Relaxed structures: V2CoNiSi2

One point defect at a time was put into V2CoNiSi2: Ni vacancy; Si-on-Ni antisite; V-on-Ni antisite. The perfect cell has 24 atoms. Its lattice was held, and the atoms relaxed.

A neutral Ni vacancy in V2CoNiSi2 (R-3m), 24-atom cell, spin-polarized, relaxed in r2SCAN:
{"group": "R-3m", "cell": {"a": 7.731, "c": 18.844}, "sites": [["Co", "3b", 0, 0, 0.5], ["Co", "9d", 0, 0.5, 0.5], ["Ni", "9e", 0, 0.5, 0], ["Si", "6c", 0, 0, 0.138], ["Si", "18h", 0.0009, 0.5005, 0.8771], ["V", "6c", 0, 0, 0.3766], ["V", "18h", 0.0525, 0.5262, 0.6228]]}

A neutral Ni vacancy in V2CoNiSi2 (R-3m), 24-atom cell, spin-polarized, relaxed in PBEsol:
{"group": "R-3m", "cell": {"a": 7.563, "c": 19.451}, "sites": [["Co", "3a", 0, 0, 0], ["Co", "9e", 0, 0.5, 0], ["Ni", "9d", 0, 0.5, 0.5], ["Si", "6c", 0, 0, 0.3633], ["Si", "18h", 0.0007, 0.5003, 0.3805], ["V", "6c", 0, 0, 0.123], ["V", "18h", 0.0551, 0.5276, 0.1209]]}

A neutral Si-on-Ni antisite in V2CoNiSi2 (R-3m), 24-atom cell, spin-polarized, relaxed in r2SCAN:
{"group": "R-3m", "cell": {"a": 7.731, "c": 18.844}, "sites": [["Co", "3b", 0, 0, 0.5], ["Co", "9d", 0, 0.5, 0.5], ["Ni", "9e", 0, 0.5, 0], ["Si", "3a", 0, 0, 0], ["Si", "6c", 0, 0, 0.1336], ["Si", "18h", 0.0005, 0.5002, 0.8753], ["V", "6c", 0, 0, 0.3779], ["V", "18h", 0.0006, 0.5003, 0.6235]]}

A neutral Si-on-Ni antisite in V2CoNiSi2 (R-3m), 24-atom cell, spin-polarized, relaxed in PBEsol:
{"group": "R-3m", "cell": {"a": 7.563, "c": 19.451}, "sites": [["Co", "3a", 0, 0, 0], ["Co", "9e", 0, 0.5, 0], ["Ni", "9d", 0, 0.5, 0.5], ["Si", "3b", 0, 0, 0.5], ["Si", "6c", 0, 0, 0.3698], ["Si", "18h", 0.0004, 0.5002, 0.3771], ["V", "6c", 0, 0, 0.1212], ["V", "18h", 0.0064, 0.5032, 0.1205]]}

A neutral V-on-Ni antisite in V2CoNiSi2 (R-3m), 24-atom cell, spin-polarized, relaxed in r2SCAN (doubtful):
{"group": "R-3m", "cell": {"a": 7.731, "c": 18.844}, "sites": [["Co", "3b", 0, 0, 0.5], ["Co", "9d", 0, 0.5, 0.5], ["Ni", "9e", 0, 0.5, 0], ["Si", "6c", 0, 0, 0.1312], ["Si", "18h", 0.002, 0.501, 0.8746], ["V", "3a", 0, 0, 0], ["V", "6c", 0, 0, 0.379], ["V", "18h", 0.0101, 0.505, 0.6204]]}

A neutral V-on-Ni antisite in V2CoNiSi2 (R-3m), 24-atom cell, spin-polarized, relaxed in PBEsol:
{"group": "R-3m", "cell": {"a": 7.563, "c": 19.451}, "sites": [["Co", "3a", 0, 0, 0], ["Co", "9e", 0, 0.5, 0], ["Ni", "9d", 0, 0.5, 0.5], ["Si", "6c", 0, 0, 0.3716], ["Si", "18h", 0.0007, 0.5003, 0.3765], ["V", "3b", 0, 0, 0.5], ["V", "6c", 0, 0, 0.1207], ["V", "18h", 0.0112, 0.5056, 0.1191]]}
